Relaxed structures: Ba2CaS3

The amount of La in Ba2CaS3 was varied, by putting it in place of one Ba atom in cells of 24 and 12 atoms. In each cell the atoms and the lattice relaxed.

La substituting for Ba in Ba2CaS3 (P-3m1), 12.5% La, relaxed in r2SCAN (VASP):
{"group": "P3m1", "cell": {"a": 8.662, "c": 10.654}, "sites": [["Ba", "1c", "2/3", "1/3", 0.673], ["Ba", "3d", 0.0003, 0.5001, 0.3219], ["Ba", "3d", 0.1663, 0.3326, 0.6776], ["Ca", "1b", "1/3", "2/3", 0.9999], ["Ca", "3d", 0.3333, 0.1667, 0.0009], ["La", "1a", 0, 0, 0.3237], ["S", "1a", 0, 0, 0.8573], ["S", "1b", "1/3", "2/3", 0.5012], ["S", "1c", "2/3", "1/3", 0.1428], ["S", "3d", 0.0002, 0.5001, 0.858], ["S", "3d", 0.1582, 0.3163, 0.1524], ["S", "3d", 0.3165, 0.1582, 0.49]]}

La substituting for Ba in Ba2CaS3 (P-3m1), 12.5% La, relaxed in PBEsol (VASP):
{"group": "P3m1", "cell": {"a": 8.551, "c": 10.496}, "sites": [["Ba", "1c", "2/3", "1/3", 0.6732], ["Ba", "3d", 0.0003, 0.5002, 0.3217], ["Ba", "3d", 0.1663, 0.3327, 0.6779], ["Ca", "1b", "1/3", "2/3", 0.0004], ["Ca", "3d", 0.3334, 0.1667, 0.0008], ["La", "1a", 0, 0, 0.3232], ["S", "1a", 0, 0, 0.8575], ["S", "1b", "1/3", "2/3", 0.5011], ["S", "1c", "2/3", "1/3", 0.1431], ["S", "3d", 0, 0.5, 0.8577], ["S", "3d", 0.1583, 0.3167, 0.1524], ["S", "3d", 0.3161, 0.158, 0.49]]}

La substituting for Ba in Ba2CaS3 (P-3m1), 25% La, spin-polarized, relaxed in r2SCAN (VASP):
12
Lattice="4.2804 0 0 -2.1402 3.7069 0 0 0 21.2955" pbc="T T T"
Ca 0 0 0.148
S 2.14 1.236 1.761
La 0 2.471 3.453
S 0 0 5.063
Ba 2.14 1.236 7.059
S 0 2.471 8.994
Ca 0 0 10.548
S 2.14 1.236 12.13
Ba 0 2.471 14.061
S 0 0 16.027
Ba 2.14 1.236 17.951
S 0 2.471 19.93

La substituting for Ba in Ba2CaS3 (P-3m1), 25% La, spin-polarized, relaxed in PBEsol (VASP):
12
Lattice="4.2245 0 0 -2.1123 3.6585 0 0 0 20.9941" pbc="T T T"
Ca 0 0 0.15
S 2.112 1.22 1.74
La 0 2.439 3.399
S 0 0 4.989
Ba 2.112 1.22 6.957
S 0 2.439 8.86
Ca 0 0 10.396
S 2.112 1.22 11.957
Ba 0 2.439 13.862
S 0 0 15.802
Ba 2.112 1.22 17.703
S 0 2.439 19.652
